Relaxed structures: ZrRh

In ZrRh, every Rh atom was replaced by Pd or Au. Each began in the structure of ZrRh, and the atoms and the lattice relaxed within its symmetry.

ZrRh (Cmcm), relaxed in r2SCAN (our DFT code):
{"group": "Cmcm", "cell": {"a": 3.218, "b": 10.051, "c": 4.454}, "sites": [["Rh", "4c", 0, 0.4068, 0.75], ["Zr", "4c", 0, 0.1408, 0.75]]}

ZrRh (Cmcm), relaxed in PBEsol (our DFT code):
{"group": "Cmcm", "cell": {"a": 3.182, "b": 9.992, "c": 4.423}, "sites": [["Rh", "4c", 0, 0.4074, 0.75], ["Zr", "4c", 0, 0.1413, 0.75]]}

ZrRh (Cmcm), relaxed in vdW-DF2 (VASP):
{"group": "Cmcm", "cell": {"a": 3.418, "b": 10.259, "c": 4.482}, "sites": [["Rh", "4c", 0, 0.405, 0.75], ["Zr", "4c", 0, 0.1395, 0.75]]}

ZrRh (Cmcm), relaxed in HSE06 (our DFT code):
{"group": "Cmcm", "cell": {"a": 3.168, "b": 10.022, "c": 4.479}, "sites": [["Rh", "4c", 0, 0.4068, 0.75], ["Zr", "4c", 0, 0.1408, 0.75]]}

ZrPd (Cmcm), relaxed in vdW-DF2 (VASP):
{"group": "Cmcm", "cell": {"a": 3.494, "b": 10.633, "c": 4.445}, "sites": [["Pd", "4c", 0, 0.4082, 0.75], ["Zr", "4c", 0, 0.1409, 0.75]]}

ZrPd (Cmcm), relaxed in HSE06 (our DFT code):
{"group": "Cmcm", "cell": {"a": 3.334, "b": 10.42, "c": 4.353}, "sites": [["Pd", "4c", 0, 0.4117, 0.75], ["Zr", "4c", 0, 0.1405, 0.75]]}

ZrAu (Cmcm), unstable to distortion according to a learned potential, relaxed in r2SCAN (our DFT code):
{"group": "Cmcm", "cell": {"a": 3.477, "b": 10.585, "c": 4.428}, "sites": [["Au", "4c", 0, 0.4152, 0.75], ["Zr", "4c", 0, 0.1476, 0.75]]}

ZrAu (Cmcm), unstable to distortion according to a learned potential, relaxed in PBEsol (our DFT code):
{"group": "Cmcm", "cell": {"a": 3.333, "b": 10.671, "c": 4.432}, "sites": [["Au", "4c", 0, 0.4192, 0.75], ["Zr", "4c", 0, 0.151, 0.75]]}

ZrAu (Cmcm), unstable to distortion according to a learned potential, relaxed in vdW-DF2 (VASP):
{"group": "Cmcm", "cell": {"a": 3.483, "b": 11.029, "c": 4.624}, "sites": [["Au", "4c", 0, 0.413, 0.75], ["Zr", "4c", 0, 0.1498, 0.75]]}

ZrAu (Cmcm), unstable to distortion according to a learned potential, relaxed in HSE06 (our DFT code):
{"group": "Cmcm", "cell": {"a": 3.441, "b": 10.59, "c": 4.447}, "sites": [["Au", "4c", 0, 0.4166, 0.75], ["Zr", "4c", 0, 0.1493, 0.75]]}

ZrAu (Cmcm), held on the lattice of ZrRh, relaxed in r2SCAN (our DFT code):
{"group": "Cmcm", "cell": {"a": 3.219, "b": 10.052, "c": 4.452}, "sites": [["Au", "4c", 0, 0.4172, 0.75], ["Zr", "4c", 0, 0.15, 0.75]]}

ZrAu (Cmcm), held on the lattice of ZrRh, relaxed in PBEsol (our DFT code):
{"group": "Cmcm", "cell": {"a": 3.183, "b": 9.992, "c": 4.422}, "sites": [["Au", "4c", 0, 0.4183, 0.75], ["Zr", "4c", 0, 0.1507, 0.75]]}

ZrAu (Cmcm), held on the lattice of ZrRh, relaxed in vdW-DF2 (VASP):
{"group": "Cmcm", "cell": {"a": 3.419, "b": 10.261, "c": 4.48}, "sites": [["Au", "4c", 0, 0.4136, 0.75], ["Zr", "4c", 0, 0.1479, 0.75]]}

ZrAu (Cmcm), held on the lattice of ZrRh, relaxed in HSE06 (our DFT code):
{"group": "Cmcm", "cell": {"a": 3.167, "b": 10.023, "c": 4.478}, "sites": [["Au", "4c", 0, 0.4178, 0.75], ["Zr", "4c", 0, 0.1507, 0.75]]}
